Computed properties of TiAlCu3 (R-3m)

TiAlCu3 was built from TiCu4 (I4/m) by replacing 25% of the Cu by Al in an ordered pattern, then rearranging the Al and Cu atoms into a pattern of space group R-3m.

How was it computed?
r2SCAN: meta-GGA DFT (VASP), gave the structure
PBEsol: plane-wave DFT (VASP), relaxed for itself
SevenNet-0: machine-learned potential, relaxed for itself

Computing times, on virtual CPUs of a shared Intel Xeon server
Method | k-points | One run
r2SCAN (VASP) | 8×8×8 | not given
r2SCAN (GPAW) | 8×8×8 | 18 min on 8 CPUs
PBEsol (VASP) | 8×8×8 | not given
SevenNet-0 | n/a | under 1 s on 1 CPU
PBEsol+DMFT (w2dynamics) | 10×10×10 | not given
One run is the wall time to compute the 10-atom cell from scratch, at fixed geometry with those k-points, plus any analysis of its bands, orbitals and charges, which differs between methods. DMFT's k-points and times are for primitive cells, which can have fewer atoms, and one run covers its bands and all the iterations of its loop.

r2SCAN tends to overstate a metal's moments. The spins were started parallel, and another order may lie lower.

What does the calculation predict?
Formation energy (eV/atom): r2SCAN gives −0.169, PBEsol gives −0.157, SevenNet-0 gives −0.217
Spin moment per atom (μB): r2SCAN gives 0.10, PBEsol gives 0.07
Volume per atom (Å³): r2SCAN gives 13.16, PBEsol gives 13.00, SevenNet-0 gives 13.27
Bulk modulus (GPa): SevenNet-0 gives 142

It has no band gap in r2SCAN, and the states at the Fermi level are mainly Ti d and Cu d. Dynamical mean-field theory (PBEsol+DMFT in w2dynamics; U = 3.7 eV and J = 0.57 eV on Ti d) describes the paramagnet at 600 K. Such results depend on U and J. The paramagnet is a Fermi liquid. It has a mass enhancement of 1.3 and no large unscreened d moment.

What is known of its stability?
At 0 K, SevenNet-0 finds it unstable, with imaginary vibration in a supercell of 40 atoms (down to 29i cm⁻¹).

Where are the atoms?
The crystal is trigonal (R-3m). Its primitive cell in extended XYZ format, in Å:
10
Lattice="-0.0001 0.0001 -4.1935 2.9272 -2.1495 -2.0968 -7.0648 -5.5302 0" pbc="T T T"
Ti -4.133 -7.673 -2.097
Ti -0.6 -4.908 -4.194
Al -1.621 -2.207 -4.193
Al -2.507 -5.459 -2.097
Cu -5.083 -4.877 -2.097
Cu 0.956 -2.789 -4.194
Cu -0.917 -3.293 -2.097
Cu -4.626 -6.299 -4.193
Cu 0.498 -1.367 -2.097
Cu -3.211 -4.372 -4.193